Relaxed structures: Hf4InGaN2

Films of Hf4InGaN2 with (11-20) faces were cut to different thicknesses. Each has the bulk's composition, and bare surfaces. Indices refer to the conventional cell of the ordered crystal (P-6m2). The in-plane lattice was held at the bulk's, and all atoms relaxed.

The (11-20) surface of Hf4InGaN2 (P-6m2), 4.8 Å film, relaxed in r2SCAN:
24
Lattice="14.298 0 0 0 5.5783 0 0 0 16.1958" pbc="T T F"
Hf 2.597 0.805 6.548
Hf 11.701 0.805 6.548
In 0 2.51 6.475
Hf 4.812 2.88 6.538
Hf 9.486 2.88 6.538
N 3.74 4.666 6.61
N 10.558 4.666 6.61
Ga 7.149 1.368 6.675
N 3.703 1.835 8.098
N 10.595 1.835 8.098
Hf 2.428 3.712 8.098
Ga 7.149 3.699 8.098
Hf 11.87 3.712 8.098
In 0 5.414 8.098
Hf 5.055 5.574 8.098
Hf 9.243 5.574 8.098
Ga 7.149 1.368 9.521
Hf 2.597 0.805 9.648
Hf 11.701 0.805 9.648
N 3.74 4.666 9.586
N 10.558 4.666 9.586
In 0 2.51 9.721
Hf 4.812 2.88 9.657
Hf 9.486 2.88 9.657

The (11-20) surface of Hf4InGaN2 (P-6m2), 4.8 Å film, relaxed in PBEsol:
24
Lattice="14.2183 0 0 0 5.5436 0 0 0 16.1958" pbc="T T F"
In 0 2.519 6.479
Hf 2.557 0.802 6.58
Hf 11.661 0.802 6.58
Hf 4.795 2.869 6.568
Hf 9.424 2.869 6.568
N 3.703 4.635 6.601
N 10.516 4.635 6.601
Ga 7.109 1.309 6.676
Hf 4.995 0.006 8.098
Hf 9.224 0.006 8.098
N 3.681 1.829 8.098
N 10.537 1.829 8.098
Hf 2.416 3.679 8.098
Ga 7.109 3.698 8.098
Hf 11.802 3.679 8.098
In 0 5.376 8.098
Ga 7.109 1.309 9.52
Hf 2.557 0.802 9.616
Hf 11.661 0.802 9.616
Hf 4.795 2.869 9.628
Hf 9.424 2.869 9.628
N 3.703 4.635 9.594
N 10.516 4.635 9.594
In 0 2.519 9.717

The (11-20) surface of Hf4InGaN2 (P-6m2), 6.4 Å film, relaxed in r2SCAN:
32
Lattice="14.298 0 0 0 5.5783 0 0 0 17.7938" pbc="T T F"
Hf 2.611 0.806 6.478
Hf 11.687 0.806 6.478
Hf 4.807 2.884 6.492
Hf 9.491 2.884 6.492
In 0 2.523 6.597
N 3.705 4.647 6.628
N 10.593 4.647 6.628
Ga 7.149 1.366 7.025
Ga 7.149 3.859 7.821
In 0 5.409 7.894
N 3.672 1.843 8.052
N 10.626 1.843 8.052
Hf 2.433 3.697 8.118
Hf 11.865 3.697 8.118
Hf 4.97 5.575 8.138
Hf 9.328 5.575 8.138
Hf 2.433 0.908 9.675
Hf 11.865 0.908 9.675
Hf 4.97 2.786 9.655
Hf 9.328 2.786 9.655
N 3.672 4.632 9.742
N 10.626 4.632 9.742
In 0 2.62 9.9
Ga 7.149 1.07 9.973
Ga 7.149 4.155 10.769
N 3.705 1.858 11.165
N 10.593 1.858 11.165
In 0 5.313 11.197
Hf 4.807 0.095 11.302
Hf 9.491 0.095 11.302
Hf 2.611 3.595 11.316
Hf 11.687 3.595 11.316

The (11-20) surface of Hf4InGaN2 (P-6m2), 6.4 Å film, relaxed in PBEsol:
32
Lattice="14.2183 0 0 0 5.5436 0 0 0 17.7938" pbc="T T F"
Hf 2.576 0.802 6.508
Hf 11.642 0.802 6.508
Hf 4.784 2.869 6.516
Hf 9.435 2.869 6.516
In 0 2.525 6.601
N 3.676 4.618 6.626
N 10.542 4.618 6.626
Ga 7.109 1.331 7.022
Ga 7.109 3.834 7.844
In 0 5.383 7.913
N 3.649 1.832 8.056
N 10.569 1.832 8.056
Hf 2.419 3.671 8.124
Hf 11.799 3.671 8.124
Hf 4.925 5.542 8.147
Hf 9.293 5.542 8.147
Hf 4.925 2.77 9.646
Hf 9.293 2.77 9.646
Hf 2.419 0.9 9.67
Hf 11.799 0.9 9.67
N 3.649 4.603 9.738
N 10.569 4.603 9.738
In 0 2.611 9.881
Ga 7.109 1.062 9.95
Ga 7.109 4.103 10.771
N 3.676 1.846 11.168
N 10.542 1.846 11.168
In 0 5.297 11.192
Hf 4.784 0.097 11.277
Hf 9.435 0.097 11.277
Hf 2.576 3.574 11.286
Hf 11.642 3.574 11.286

The (11-20) surface of Hf4InGaN2 (P-6m2), 8.0 Å film, relaxed in r2SCAN:
40
Lattice="14.298 0 0 0 5.5783 0 0 0 19.3917" pbc="T T F"
Hf 2.584 0.82 6.492
Hf 11.713 0.82 6.492
In 0 2.602 6.472
Hf 4.817 2.876 6.501
Hf 9.481 2.876 6.501
N 3.692 4.646 6.596
N 10.606 4.646 6.596
Ga 7.149 1.305 6.839
Ga 7.149 3.822 7.863
In 0 5.47 7.889
Hf 4.963 0.011 8.054
Hf 9.335 0.011 8.054
N 3.686 1.865 8.076
N 10.612 1.865 8.076
Hf 2.432 3.7 8.058
Hf 11.866 3.7 8.058
Ga 7.149 0.748 9.696
Hf 2.468 0.909 9.696
Hf 11.829 0.909 9.696
In 0 2.783 9.696
Hf 4.974 2.792 9.696
Hf 9.324 2.792 9.696
N 3.701 4.634 9.696
N 10.597 4.634 9.696
Hf 4.963 0.011 11.338
Hf 9.335 0.011 11.338
N 3.686 1.865 11.315
N 10.612 1.865 11.315
Hf 2.432 3.7 11.334
Hf 11.866 3.7 11.334
Ga 7.149 3.822 11.529
In 0 5.47 11.502
Ga 7.149 1.305 12.552
N 3.692 4.646 12.796
N 10.606 4.646 12.796
Hf 2.584 0.82 12.9
Hf 11.713 0.82 12.9
In 0 2.602 12.919
Hf 4.817 2.876 12.891
Hf 9.481 2.876 12.891

The (11-20) surface of Hf4InGaN2 (P-6m2), 8.0 Å film, relaxed in PBEsol:
40
Lattice="14.2183 0 0 0 5.5436 0 0 0 19.3917" pbc="T T F"
Hf 2.554 0.815 6.525
Hf 11.665 0.815 6.525
In 0 2.607 6.477
Hf 4.795 2.863 6.535
Hf 9.423 2.863 6.535
N 3.667 4.62 6.6
N 10.552 4.62 6.6
Ga 7.109 1.253 6.807
Ga 7.109 3.785 7.918
In 0 5.443 7.923
Hf 4.925 0.012 8.07
Hf 9.293 0.012 8.07
N 3.663 1.849 8.081
N 10.555 1.849 8.081
Hf 2.417 3.672 8.069
Hf 11.801 3.672 8.069
Ga 7.109 0.798 9.696
Hf 2.454 0.904 9.696
Hf 11.764 0.904 9.696
In 0 2.76 9.696
Hf 4.922 2.775 9.696
Hf 9.296 2.775 9.696
N 3.671 4.607 9.696
N 10.547 4.607 9.696
Hf 4.925 0.012 11.321
Hf 9.293 0.012 11.321
N 3.663 1.849 11.31
N 10.555 1.849 11.31
Hf 2.417 3.672 11.323
Hf 11.801 3.672 11.323
Ga 7.109 3.785 11.474
In 0 5.443 11.469
Ga 7.109 1.253 12.585
N 3.667 4.62 12.792
N 10.552 4.62 12.792
Hf 2.554 0.815 12.866
Hf 11.665 0.815 12.866
In 0 2.607 12.914
Hf 4.795 2.863 12.857
Hf 9.423 2.863 12.857
